Relaxed structures: Pt2STe3

Sheets with different numbers of layers were taken from layered Pt2STe3, stacked as in the bulk. Each sheet stands free in vacuum, and its atoms and in-plane lattice relaxed.

Pt2STe3 (C2/m), relaxed in rVV10:
{"group": "C2/m", "cell": {"a": 16.009, "b": 3.943, "c": 12.34, "beta": 124.64}, "sites": [["Pt", "4i", 0.1189, 0, 0.8738], ["Pt", "4i", 0.1241, 0.5, 0.368], ["S", "4i", 0.0586, 0.5, 0.7168], ["Te", "4i", 0.0743, 0, 0.1899], ["Te", "4i", 0.1773, 0, 0.5489], ["Te", "4i", 0.1855, 0.5, 0.0549]]}

A sheet of Pt2STe3 (C2/m), 1 layer, relaxed in r2SCAN+D3(BJ):
12
Lattice="3.8505 0 0 0 13.2354 0 0 0 16.2228" pbc="T T F"
Te 0 1.298 6.346
Te 1.925 11.029 6.647
Te 1.925 4.735 6.769
S 0 7.866 7.212
Pt 1.925 2.32 7.896
Pt 0 12.336 7.902
Pt 0 5.73 8.326
Pt 1.925 8.949 8.321
S 1.925 0.184 9.01
Te 0 3.315 9.454
Te 0 10.256 9.576
Te 1.925 6.752 9.877

A sheet of Pt2STe3 (C2/m), 1 layer, relaxed in rVV10:
12
Lattice="3.9187 0 0 0 13.4712 0 0 0 16.2228" pbc="T T F"
Te 0 1.322 6.307
Te 1.959 11.223 6.615
Te 1.959 4.819 6.739
S 0 8.004 7.199
Pt 1.959 2.361 7.892
Pt 0 12.556 7.896
Pt 0 5.832 8.331
Pt 1.959 9.108 8.327
S 1.959 0.189 9.024
Te 0 3.374 9.483
Te 0 10.441 9.608
Te 1.959 6.871 9.915

A sheet of Pt2STe3 (C2/m), 2 layers, relaxed in r2SCAN+D3(BJ):
24
Lattice="3.8537 0 0 0 13.2482 0 0 0 22.2159" pbc="T T F"
Te 0 1.353 6.266
Te 1.927 11.111 6.521
Te 1.927 4.737 6.636
S 0 7.899 7.041
Pt 1.927 2.357 7.825
Pt 0 12.392 7.802
Pt 0 5.759 8.17
Pt 1.927 8.99 8.153
S 1.927 0.213 8.934
Te 0 3.371 9.372
Te 0 10.28 9.422
Te 1.927 6.794 9.691
Te 1.927 9.321 12.525
Te 0 5.834 12.794
Te 0 12.744 12.844
S 1.927 2.654 13.282
Pt 0 10.355 14.046
Pt 1.927 7.124 14.063
Pt 1.927 0.509 14.391
Pt 0 3.723 14.414
S 0 8.215 15.175
Te 1.927 11.378 15.579
Te 1.927 5.004 15.695
Te 0 1.513 15.95

A sheet of Pt2STe3 (C2/m), 2 layers, relaxed in rVV10:
24
Lattice="3.9277 0 0 0 13.4924 0 0 0 22.2159" pbc="T T F"
Te 0 1.384 6.271
Te 1.964 11.334 6.507
Te 1.964 4.805 6.621
S 0 8.034 7.019
Pt 0 12.625 7.834
Pt 1.964 2.399 7.866
Pt 1.964 9.15 8.15
Pt 0 5.858 8.18
S 1.964 0.215 8.996
Te 0 3.438 9.445
Te 0 10.453 9.462
Te 1.964 6.918 9.723
Te 1.964 9.493 12.493
Te 0 5.958 12.754
Te 0 12.973 12.771
S 1.964 2.704 13.22
Pt 0 10.553 14.036
Pt 1.964 7.262 14.066
Pt 1.964 0.52 14.35
Pt 0 3.787 14.382
S 0 8.378 15.197
Te 1.964 11.607 15.595
Te 1.964 5.077 15.709
Te 0 1.535 15.944
